Relaxed structures: Pb2ZrTiO6

Biaxial strain was applied to Pb2ZrTiO6 in the (001) plane. Positive strain is tensile. Indices refer to the conventional cell of the ordered crystal (Pmm2). On the tetragonal axes of the simpler crystal in which Ti and Zr aren't told apart, (001) is of the type {001}. The atoms and the rest of the lattice relaxed, so that the only stress is the imposed one.

Pb2ZrTiO6 (Pmm2), -1% biaxial strain in the (001) plane, relaxed in PBEsol:
{"group": "Pmm2", "cell": {"a": 3.967, "b": 7.853, "c": 4.353}, "sites": [["O", "1a", 0, 0, 0.5837], ["O", "1b", 0, 0.5, 0.5643], ["O", "1c", 0.5, 0, 0.0328], ["O", "1d", 0.5, 0.5, 0.071], ["O", "2h", 0.5, 0.2614, 0.575], ["Pb", "2g", 0, 0.2586, 0.9281], ["Ti", "1d", 0.5, 0.5, 0.4739], ["Zr", "1c", 0.5, 0, 0.4823]]}

Pb2ZrTiO6 (Pmm2), -0.5% biaxial strain in the (001) plane, relaxed in PBEsol:
{"group": "Pmm2", "cell": {"a": 3.987, "b": 7.893, "c": 4.311}, "sites": [["O", "1a", 0, 0, 0.5818], ["O", "1b", 0, 0.5, 0.5639], ["O", "1c", 0.5, 0, 0.0316], ["O", "1d", 0.5, 0.5, 0.0687], ["O", "2h", 0.5, 0.2616, 0.5736], ["Pb", "2g", 0, 0.2589, 0.9294], ["Ti", "1d", 0.5, 0.5, 0.4759], ["Zr", "1c", 0.5, 0, 0.4862]]}

Pb2ZrTiO6 (Pmm2), +0.5% biaxial strain in the (001) plane, relaxed in PBEsol:
{"group": "Pmm2", "cell": {"a": 4.027, "b": 7.972, "c": 4.242}, "sites": [["O", "1a", 0, 0, 0.5777], ["O", "1b", 0, 0.5, 0.5634], ["O", "1c", 0.5, 0, 0.0304], ["O", "1d", 0.5, 0.5, 0.0654], ["O", "2h", 0.5, 0.2619, 0.5712], ["Pb", "2g", 0, 0.2594, 0.9306], ["Ti", "1d", 0.5, 0.5, 0.4797], ["Zr", "1c", 0.5, 0, 0.4937]]}

Pb2ZrTiO6 (Pmm2), +1% biaxial strain in the (001) plane, relaxed in PBEsol:
{"group": "Pmm2", "cell": {"a": 4.047, "b": 8.011, "c": 4.214}, "sites": [["O", "1a", 0, 0, 0.5758], ["O", "1b", 0, 0.5, 0.5634], ["O", "1c", 0.5, 0, 0.0302], ["O", "1d", 0.5, 0.5, 0.0643], ["O", "2h", 0.5, 0.262, 0.5703], ["Pb", "2g", 0, 0.2597, 0.9306], ["Ti", "1d", 0.5, 0.5, 0.4814], ["Zr", "1c", 0.5, 0, 0.497]]}

Pb2ZrTiO6 (Pmm2), +1% biaxial strain in the (001) plane, other dimensions held, relaxed in PBEsol:
{"group": "Pmm2", "cell": {"a": 4.047, "b": 8.011, "c": 4.274}, "sites": [["O", "1a", 0, 0, 0.5773], ["O", "1b", 0, 0.5, 0.5655], ["O", "1c", 0.5, 0, 0.0333], ["O", "1d", 0.5, 0.5, 0.07], ["O", "2h", 0.5, 0.2619, 0.5721], ["Pb", "2g", 0, 0.2593, 0.9255], ["Ti", "1d", 0.5, 0.5, 0.4796], ["Zr", "1c", 0.5, 0, 0.4931]]}
